Crystal record: LuSc3N4 (P4/mmm)

LuSc3N4 was built from YSc3N4 (P4/mmm; itself made from ScN by substitution) by replacing Y by Lu.

PBEsol: plane-wave DFT (VASP), gave the structure
PET-OMAD-S: machine-learned potential, relaxed for itself
r2SCAN: meta-GGA DFT (VASP), relaxed for itself

Computing times, on virtual CPUs of a shared Intel Xeon server
Method | k-points | One run
PBEsol (VASP) | 12×12×5 | 3.5 min on 1 CPU
r2SCAN (VASP) | 12×12×5 | 4.4 min on 2 CPUs
r2SCAN-L (VASP) | 12×12×5 | 2.6 min on 2 CPUs
HSE06 (VASP) | 12×12×6 | 2.6 h on 16 CPUs
PET-OMAD-S | n/a | under 1 s on 1 CPU
One run is the wall time to compute the 8-atom cell from scratch, at fixed geometry with those k-points, plus any analysis of its bands, orbitals and charges, which differs between methods. HSE06 (VASP) takes its exact exchange from every second k-point along each axis.

The thermal expansion is from quasi-harmonic theory to first order, for the perfect crystal. Against 85 measured crystals, PBEsol's mean coefficient was typically 8% off in insulators and 12% in metals, mostly too low, and one time in ten a quarter off or more. The phonons were computed in supercells, with k-meshes of their own and a smearing of 0.3 eV. The learned potential's expansion is only a rough guide: typically 10% off PBEsol's, and at times a third or more. A metal's electrons add a small part, which the learned potential leaves out.

Method | Band gap (eV) | Formation energy (eV/atom) | Volume per atom (Å³) | Mean linear thermal expansion coefficient at 300 K (10⁻⁶/K)
PBEsol | 0.00 | −2.039 | 11.68 | 8.16
PET-OMAD-S | n/a | −1.964 | 11.54 | 8.38
r2SCAN | 0.16 | −2.166 | 11.98 | n/a

It has no band gap in PBEsol, and the states at the Fermi level are mainly N p and Sc d.

At 0 K, PBEsol finds no imaginary vibration at the zone centre.

The crystal is tetragonal (P4/mmm). Its primitive cell in POSCAR format:
LuSc3N4
1.0
3.2116 0 0
0 3.2116 0
0 0 9.0562
N Sc Lu
4 3 1
Direct
0 0 0.2438
0.5 0.5 0.5
0 0 0.7562
0.5 0.5 0
0 0 0
0.5 0.5 0.2441
0.5 0.5 0.7559
0 0 0.5